Relaxed structures: Ag3In3Sn2

In Ag3In3Sn2 at 4 GPa, every Sn atom was replaced by Sb, Au, Pb or Bi. Each began in the structure of Ag3In3Sn2, and the atoms and the lattice relaxed at 4 GPa within its symmetry.

Ag3In3Sn2 (Pmm2), at 4 GPa, relaxed in PBE (VASP):
{"group": "Pmm2", "cell": {"a": 4.541, "b": 6.154, "c": 6.413}, "sites": [["Ag", "1b", 0, 0.5, 0.2795], ["Ag", "2g", 0, 0.2693, 0.8467], ["In", "1c", 0.5, 0, 0.7206], ["In", "2h", 0.5, 0.2472, 0.1442], ["Sn", "1a", 0, 0, 0.4035], ["Sn", "1d", 0.5, 0.5, 0.6148]]}

Ag3In3Sn2 (Pmm2), at 4 GPa, relaxed in LAK (VASP):
{"group": "Pmm2", "cell": {"a": 4.651, "b": 6.241, "c": 6.56}, "sites": [["Ag", "1b", 0, 0.5, 0.2785], ["Ag", "2g", 0, 0.268, 0.8465], ["In", "1c", 0.5, 0, 0.7164], ["In", "2h", 0.5, 0.2481, 0.1443], ["Sn", "1a", 0, 0, 0.3996], ["Sn", "1d", 0.5, 0.5, 0.6238]]}

Ag3In3Sb2 (Pmm2), at 4 GPa, relaxed in PBE (VASP):
{"group": "Pmm2", "cell": {"a": 4.417, "b": 6.064, "c": 6.768}, "sites": [["Ag", "1b", 0, 0.5, 0.2998], ["Ag", "2g", 0, 0.2677, 0.8536], ["In", "1c", 0.5, 0, 0.7081], ["In", "2h", 0.5, 0.248, 0.1329], ["Sb", "1a", 0, 0, 0.3989], ["Sb", "1d", 0.5, 0.5, 0.6203]]}

Ag3In3Sb2 (Pmm2), at 4 GPa, relaxed in LAK (VASP):
{"group": "Pmm2", "cell": {"a": 4.429, "b": 6.092, "c": 7.191}, "sites": [["Ag", "1b", 0, 0.5, 0.335], ["Ag", "2g", 0, 0.2601, 0.8496], ["In", "1c", 0.5, 0, 0.6868], ["In", "2h", 0.5, 0.2489, 0.1263], ["Sb", "1a", 0, 0, 0.3881], ["Sb", "1d", 0.5, 0.5, 0.6382]]}

Ag3In3Au2 (Pmm2), at 4 GPa, relaxed in PBE (VASP):
{"group": "Pmm2", "cell": {"a": 4.623, "b": 6.15, "c": 5.377}, "sites": [["Ag", "1b", 0, 0.5, 0.3472], ["Ag", "2g", 0, 0.2528, 0.831], ["Au", "1a", 0, 0, 0.3274], ["Au", "1d", 0.5, 0.5, 0.6699], ["In", "1c", 0.5, 0, 0.6634], ["In", "2h", 0.5, 0.2577, 0.1651]]}

Ag3In3Au2 (Pmm2), at 4 GPa, relaxed in LAK (VASP):
{"group": "Pmm2", "cell": {"a": 4.716, "b": 6.224, "c": 5.495}, "sites": [["Ag", "1b", 0, 0.5, 0.3478], ["Ag", "2g", 0, 0.2535, 0.8339], ["Au", "1a", 0, 0, 0.3356], ["Au", "1d", 0.5, 0.5, 0.6673], ["In", "1c", 0.5, 0, 0.6589], ["In", "2h", 0.5, 0.2531, 0.1613]]}

Ag3In3Pb2 (Pmm2), at 4 GPa, relaxed in PBE (VASP):
{"group": "Pmm2", "cell": {"a": 4.594, "b": 6.181, "c": 6.562}, "sites": [["Ag", "1b", 0, 0.5, 0.2511], ["Ag", "2g", 0, 0.2647, 0.8558], ["In", "1c", 0.5, 0, 0.7375], ["In", "2h", 0.5, 0.2478, 0.1413], ["Pb", "1a", 0, 0, 0.4139], ["Pb", "1d", 0.5, 0.5, 0.6032]]}

Ag3In3Pb2 (Pmm2), at 4 GPa, relaxed in LAK (VASP):
{"group": "Pmm2", "cell": {"a": 4.721, "b": 6.321, "c": 6.649}, "sites": [["Ag", "1b", 0, 0.5, 0.2471], ["Ag", "2g", 0, 0.265, 0.8514], ["In", "1c", 0.5, 0, 0.7437], ["In", "2h", 0.5, 0.249, 0.1442], ["Pb", "1a", 0, 0, 0.4132], ["Pb", "1d", 0.5, 0.5, 0.6049]]}

Ag3In3Bi2 (Pmm2), at 4 GPa, relaxed in PBE (VASP):
{"group": "Pmm2", "cell": {"a": 4.434, "b": 6.094, "c": 6.946}, "sites": [["Ag", "1b", 0, 0.5, 0.2647], ["Ag", "2g", 0, 0.2683, 0.8615], ["Bi", "1a", 0, 0, 0.4143], ["Bi", "1d", 0.5, 0.5, 0.6023], ["In", "1c", 0.5, 0, 0.7317], ["In", "2h", 0.5, 0.2457, 0.132]]}

Ag3In3Bi2 (Pmm2), at 4 GPa, relaxed in LAK (VASP):
{"group": "Pmm2", "cell": {"a": 4.648, "b": 6.208, "c": 6.926}, "sites": [["Ag", "1b", 0, 0.5, 0.2641], ["Ag", "2g", 0, 0.2662, 0.8571], ["Bi", "1a", 0, 0, 0.41], ["Bi", "1d", 0.5, 0.5, 0.6168], ["In", "1c", 0.5, 0, 0.7292], ["In", "2h", 0.5, 0.2489, 0.1328]]}
